Relaxed structures: Nb2W2S5Te3

One point defect at a time was put into Nb2W2S5Te3: Te-on-S antisite (site 5 of 5); S-on-Te antisite (site 2 of 3). The perfect cell has 36 atoms. Its lattice was held, and the atoms relaxed.

Nb2W2S5Te3 (P3m1), relaxed in r2SCAN+D3(BJ)-ATM:
{"group": "P3m1", "cell": {"a": 3.377, "c": 26.252}, "sites": [["Nb", "1b", "1/3", "2/3", 0.6379], ["Nb", "1c", "2/3", "1/3", 0.3825], ["S", "1b", "1/3", "2/3", 0.4386], ["S", "1b", "1/3", "2/3", 0.8101], ["S", "1c", "2/3", "1/3", 0.0648], ["S", "1c", "2/3", "1/3", 0.1787], ["S", "1c", "2/3", "1/3", 0.6938], ["Te", "1b", "1/3", "2/3", 0.3069], ["Te", "1b", "1/3", "2/3", 0.9375], ["Te", "1c", "2/3", "1/3", 0.5619], ["W", "1b", "1/3", "2/3", 0.1217], ["W", "1c", "2/3", "1/3", 0.8656]]}

A neutral Te-on-S antisite (site 5 of 5) in Nb2W2S5Te3 (P3m1), 36-atom cell, relaxed in r2SCAN+D3(BJ):
{"group": "P31m", "cell": {"a": 5.839, "c": 26.008}, "sites": [["Nb", "1a", 0, 0, 0.6161], ["Nb", "2b", "1/3", "2/3", 0.6163], ["Nb", "3c", 0, 0.3333, 0.3634], ["S", "1a", 0, 0, 0.3069], ["S", "1a", 0, 0, 0.8186], ["S", "2b", "1/3", "2/3", 0.3069], ["S", "2b", "1/3", "2/3", 0.8144], ["S", "2b", "1/3", "2/3", 0.9308], ["S", "3c", 0, 0.3325, 0.1941], ["S", "3c", 0, 0.3335, 0.5596], ["Te", "1a", 0, 0, 0.4399], ["Te", "1a", 0, 0, 0.9437], ["Te", "2b", "1/3", "2/3", 0.4399], ["Te", "3c", 0, 0.333, 0.6923], ["Te", "3c", 0, 0.3358, 0.0656], ["W", "1a", 0, 0, 0.1375], ["W", "2b", "1/3", "2/3", 0.1383], ["W", "3c", 0, 0.3457, 0.873]]}

A neutral Te-on-S antisite (site 5 of 5) in Nb2W2S5Te3 (P3m1), 36-atom cell, relaxed in rVV10:
{"group": "P31m", "cell": {"a": 5.926, "c": 26.207}, "sites": [["Nb", "1a", 0, 0, 0.6161], ["Nb", "2b", "1/3", "2/3", 0.6164], ["Nb", "3c", 0, 0.3333, 0.3629], ["S", "1a", 0, 0, 0.3063], ["S", "1a", 0, 0, 0.8183], ["S", "2b", "1/3", "2/3", 0.3063], ["S", "2b", "1/3", "2/3", 0.814], ["S", "2b", "1/3", "2/3", 0.9312], ["S", "3c", 0, 0.3324, 0.1946], ["S", "3c", 0, 0.3336, 0.5595], ["Te", "1a", 0, 0, 0.4402], ["Te", "1a", 0, 0, 0.9444], ["Te", "2b", "1/3", "2/3", 0.4402], ["Te", "3c", 0, 0.3328, 0.6932], ["Te", "3c", 0, 0.3361, 0.0649], ["W", "1a", 0, 0, 0.1376], ["W", "2b", "1/3", "2/3", 0.1385], ["W", "3c", 0, 0.3461, 0.8729]]}

A neutral Te-on-S antisite (site 5 of 5) in Nb2W2S5Te3 (P3m1), 36-atom cell, relaxed in r2SCAN+D3(BJ)-ATM:
{"group": "P31m", "cell": {"a": 5.85, "c": 26.252}, "sites": [["Nb", "1a", 0, 0, 0.616], ["Nb", "2b", "1/3", "2/3", 0.6162], ["Nb", "3c", 0, 0.3333, 0.3635], ["S", "1a", 0, 0, 0.3076], ["S", "1a", 0, 0, 0.8191], ["S", "2b", "1/3", "2/3", 0.3076], ["S", "2b", "1/3", "2/3", 0.8149], ["S", "2b", "1/3", "2/3", 0.9301], ["S", "3c", 0, 0.3326, 0.1937], ["S", "3c", 0, 0.3336, 0.5601], ["Te", "1a", 0, 0, 0.4392], ["Te", "1a", 0, 0, 0.9432], ["Te", "2b", "1/3", "2/3", 0.4392], ["Te", "3c", 0, 0.3329, 0.6915], ["Te", "3c", 0, 0.3356, 0.0664], ["W", "1a", 0, 0, 0.1377], ["W", "2b", "1/3", "2/3", 0.1384], ["W", "3c", 0, 0.3456, 0.8729]]}

A neutral S-on-Te antisite (site 2 of 3) in Nb2W2S5Te3 (P3m1), 36-atom cell, relaxed in r2SCAN+D3(BJ):
{"group": "P31m", "cell": {"a": 5.839, "c": 26.008}, "sites": [["Nb", "1a", 0, 0, 0.6167], ["Nb", "2b", "1/3", "2/3", 0.6172], ["Nb", "3c", 0, 0.3284, 0.3641], ["S", "1a", 0, 0, 0.3041], ["S", "1a", 0, 0, 0.4234], ["S", "1a", 0, 0, 0.8207], ["S", "1a", 0, 0, 0.9357], ["S", "2b", "1/3", "2/3", 0.3081], ["S", "2b", "1/3", "2/3", 0.8207], ["S", "2b", "1/3", "2/3", 0.9357], ["S", "3c", 0, 0.3335, 0.1909], ["S", "3c", 0, 0.3336, 0.5604], ["Te", "2b", "1/3", "2/3", 0.4417], ["Te", "3c", 0, 0.3329, 0.6933], ["Te", "3c", 0, 0.3333, 0.0623], ["W", "1a", 0, 0, 0.1349], ["W", "2b", "1/3", "2/3", 0.1349], ["W", "3c", 0, 0.3333, 0.8782]]}

A neutral S-on-Te antisite (site 2 of 3) in Nb2W2S5Te3 (P3m1), 36-atom cell, relaxed in rVV10:
{"group": "P31m", "cell": {"a": 5.926, "c": 26.207}, "sites": [["Nb", "1a", 0, 0, 0.6168], ["Nb", "2b", "1/3", "2/3", 0.6174], ["Nb", "3c", 0, 0.3282, 0.3637], ["S", "1a", 0, 0, 0.3034], ["S", "1a", 0, 0, 0.4232], ["S", "1a", 0, 0, 0.8204], ["S", "1a", 0, 0, 0.9362], ["S", "2b", "1/3", "2/3", 0.3075], ["S", "2b", "1/3", "2/3", 0.8204], ["S", "2b", "1/3", "2/3", 0.9362], ["S", "3c", 0, 0.3335, 0.1912], ["S", "3c", 0, 0.3335, 0.5604], ["Te", "2b", "1/3", "2/3", 0.4422], ["Te", "3c", 0, 0.3329, 0.6944], ["Te", "3c", 0, 0.3333, 0.0613], ["W", "1a", 0, 0, 0.1348], ["W", "2b", "1/3", "2/3", 0.1348], ["W", "3c", 0, 0.3333, 0.8783]]}

A neutral S-on-Te antisite (site 2 of 3) in Nb2W2S5Te3 (P3m1), 36-atom cell, relaxed in r2SCAN+D3(BJ)-ATM:
{"group": "P31m", "cell": {"a": 5.85, "c": 26.252}, "sites": [["Nb", "1a", 0, 0, 0.6167], ["Nb", "2b", "1/3", "2/3", 0.6171], ["Nb", "3c", 0, 0.3289, 0.3641], ["S", "1a", 0, 0, 0.3048], ["S", "1a", 0, 0, 0.4226], ["S", "1a", 0, 0, 0.8213], ["S", "1a", 0, 0, 0.9352], ["S", "2b", "1/3", "2/3", 0.3086], ["S", "2b", "1/3", "2/3", 0.8213], ["S", "2b", "1/3", "2/3", 0.9352], ["S", "3c", 0, 0.3335, 0.1904], ["S", "3c", 0, 0.3335, 0.561], ["Te", "2b", "1/3", "2/3", 0.441], ["Te", "3c", 0, 0.3331, 0.6926], ["Te", "3c", 0, 0.3333, 0.063], ["W", "1a", 0, 0, 0.1349], ["W", "2b", "1/3", "2/3", 0.1349], ["W", "3c", 0, 0.3333, 0.8783]]}
